NbCoAl (Pnma)

The starting structure is a calculated one from the Open Quantum Materials Database.

The geometry is from r2SCAN (our DFT code, 500 eV cutoff) under symmetry constraints. Single-point runs followed with the hybrid HSE06 (our DFT code). Values from PBEsol (our DFT code) and the machine-learned potential MACE-MPA-0 follow a separate relaxation.

Computing times, on virtual CPUs of a shared AMD EPYC server
Method | k-points | One run
r2SCAN (our DFT code) | 6×9×5 | 78 s on 1 CPU
r2SCAN (VASP) | 6×9×5 | not given
PBEsol (our DFT code) | 6×9×5 | 55 s on 1 CPU
r2SCAN+rVV10 (our DFT code) | 6×9×5 | 57 s on 1 CPU
HSE06 (our DFT code) | 6×9×5 | 60 s on 8 CPUs
MACE-MPA-0 | n/a | under 1 s on 1 CPU
One run is the wall time to compute the 12-atom cell from scratch, at fixed geometry with those k-points, plus any analysis of its bands, orbitals and charges, which differs between methods.

The properties listed below are for a state with no moment on Co. HSE06 tends to make a metal's bands too wide and its moments too large, so a GGA is often nearer to measurement. The density of states is a broadened average over interpolated bands, and can be 20% or more from the value at the Fermi level itself.

The crystal is orthorhombic (Pnma). Its primitive cell in extended XYZ format, in Å:
12
Lattice="6.124 0 0 0 3.8729 0 0 0 7.2498" pbc="T T T"
Al 3.924 0.968 0.482
Al 2.2 2.905 6.767
Al 5.262 2.905 4.107
Al 0.862 0.968 3.142
Co 4.506 0.968 2.855
Co 1.618 2.905 4.395
Co 4.68 2.905 6.48
Co 1.444 0.968 0.77
Nb 3.177 0.968 4.883
Nb 2.947 2.905 2.367
Nb 6.009 2.905 1.258
Nb 0.115 0.968 5.992

Property | r2SCAN | HSE06 | PBEsol | MACE-MPA-0
Formation energy (eV/atom) | −0.309 | n/a | −0.361 | −0.347
Volume per atom (Å³) | 14.33 | n/a | 14.15 | 14.43
Bulk modulus (GPa) | n/a | n/a | 175 | 177
Density of states within 0.4 eV of E_F (states/eV per atom) | 0.72 | 0.59 | 0.76 | n/a
Shear modulus (GPa) | n/a | n/a | 37 | 40
Debye temperature from elasticity (K) | n/a | n/a | 322 | 336
Highest phonon at Γ (cm⁻¹) | n/a | n/a | 359 | 334

It has no band gap in r2SCAN, and the states at the Fermi level are mainly Nb d and Co d. It has none in HSE06 either.

At 0 K, PBEsol finds no imaginary vibration at the zone centre.